Relaxed structures: TiCoCu2

A uniaxial stress strained TiCoCu2 along [100]. Positive strain is tensile. Indices refer to the conventional cell of the ordered crystal (Pmmm). On the tetragonal axes of the simpler crystal in which Ti and Co aren't told apart, [100] is of the type <100>. The atoms and the rest of the lattice relaxed, so that the only stress is the imposed one.

TiCoCu2 (Pmmm), -0.75% uniaxial strain along [100], spin-polarized, relaxed in PBE (VASP):
{"group": "Pmmm", "cell": {"a": 2.573, "b": 3.957, "c": 4.9}, "sites": [["Co", "1h", 0.5, 0.5, 0.5], ["Cu", "2q", 0, 0, 0.2594], ["Ti", "1f", 0.5, 0.5, 0]]}

TiCoCu2 (Pmmm), +0.75% uniaxial strain along [100], spin-polarized, relaxed in PBE (VASP):
{"group": "Pmmm", "cell": {"a": 2.612, "b": 3.923, "c": 4.897}, "sites": [["Co", "1h", 0.5, 0.5, 0.5], ["Cu", "2q", 0, 0, 0.2595], ["Ti", "1f", 0.5, 0.5, 0]]}

TiCoCu2 (Pmmm), +1.5% uniaxial strain along [100], spin-polarized, relaxed in PBE (VASP):
{"group": "Pmmm", "cell": {"a": 2.631, "b": 3.905, "c": 4.896}, "sites": [["Co", "1h", 0.5, 0.5, 0.5], ["Cu", "2q", 0, 0, 0.2595], ["Ti", "1f", 0.5, 0.5, 0]]}

TiCoCu2 (Pmmm), +1.5% uniaxial strain along [100], other dimensions held, spin-polarized, relaxed in PBE (VASP):
{"group": "Pmmm", "cell": {"a": 2.631, "b": 3.94, "c": 4.899}, "sites": [["Co", "1h", 0.5, 0.5, 0.5], ["Cu", "2q", 0, 0, 0.2592], ["Ti", "1f", 0.5, 0.5, 0]]}
